Trigonal PbBeS2 from first principles

This crystal was modelled from PbCdSe2 (R3m; itself made from CdS by substitution) by replacing Se by S, then replacing Cd by Hg, then replacing Hg by Be.

VASP relaxed the cell in LDA, with PBE PAW potentials (Be, S, Pb_d), a 450 eV cutoff, Gaussian smearing of 0.1 eV. A copy was also relaxed with the machine-learned potential MACE-MPA-0.

Computing times, on virtual CPUs of a shared server
Method | k-points | One run
LDA (VASP) | 9×9×9 | 2.3 min on 1 CPU
MACE-MPA-0 | n/a | under 1 s on 1 CPU
One run is the wall time to compute the 4-atom cell from scratch, at fixed geometry with those k-points, plus any analysis of its bands, orbitals and charges, which differs between methods.

A machine-learned potential finds that this structure, once disturbed, distorts and gains at least 53 meV per atom. Spin-orbit coupling is left out of the properties listed below, though the crystal holds Pb. The formation energy's elemental references include the S8 molecule.

The crystal is trigonal (R3m). Its primitive cell in POSCAR format:
PbBeS2
1.0
-3.5893 0 0
1.7946 -3.1084 0
1.7946 1.0361 7.6537
S Be Pb
2 1 1
Direct
0.8045 0.9022 0.7067
0.7034 0.3517 0.055
0.9957 0.9979 0.9936
0.9964 0.4982 0.4946

Be has 4 S at 2.12 to 2.20 Å; Pb has 3 S at 2.63 Å.

Property | Method and value
Band gap (eV) | LDA gives 0.12
Formation energy (eV/atom) | LDA gives −0.615, MACE-MPA-0 gives −0.524
Volume per atom (Å³) | LDA gives 21.35, MACE-MPA-0 gives 22.48

At 0 K, MACE-MPA-0 finds it unstable against strain.